Crystal record: BiNbTe4 (Pmn21)

The starting structure is that of WTe2 (Pmn2_1), with W replaced by equal parts of Bi and Nb in one ordered arrangement.

The geometry is from PBEsol (GPAW, 500 eV cutoff) under symmetry constraints. Values from the machine-learned potential PET-OMAD-S follow a separate relaxation.

Computing times, on virtual CPUs of a shared server
Method | k-points | One run
PBEsol (GPAW) | 8×4×3 | 2.5 min on 8 CPUs
PET-OMAD-S | n/a | under 1 s on 1 CPU
One run is the wall time to compute the 12-atom cell from scratch, at fixed geometry with those k-points, plus any analysis of its bands, orbitals and charges, which differs between methods.

The density of states is a broadened average over interpolated bands, and can be 20% or more from the value at the Fermi level itself.

The crystal is orthorhombic (Pmn21). Its primitive cell in extended XYZ format, in Å:
12
Lattice="3.7815 0 0 0 7.5286 0 0 0 12.7507" pbc="T T T"
Nb 1.891 2.956 0.207
Nb 0 4.573 6.582
Te 1.891 5.096 11.08
Te 0 2.433 4.704
Te 1.891 5.623 4.777
Te 0 1.905 11.152
Te 0 6.666 8.274
Te 1.891 0.863 1.899
Te 0 4.287 1.764
Te 1.891 3.242 8.14
Bi 1.891 0.676 6.351
Bi 0 6.853 12.727

Method | Formation energy (eV/atom) | Volume per atom (Å³) | Bulk modulus (GPa) | Density of states within 0.4 eV of E_F (states/eV per atom)
PBEsol | −0.197 | 30.25 | n/a | 0.47
PET-OMAD-S | −0.199 | 30.26 | 30 | n/a

It has no band gap in PBEsol, and the states at the Fermi level are mainly Nb d and Te p.

At 0 K, PET-OMAD-S finds no imaginary vibration in a supercell of 24 atoms.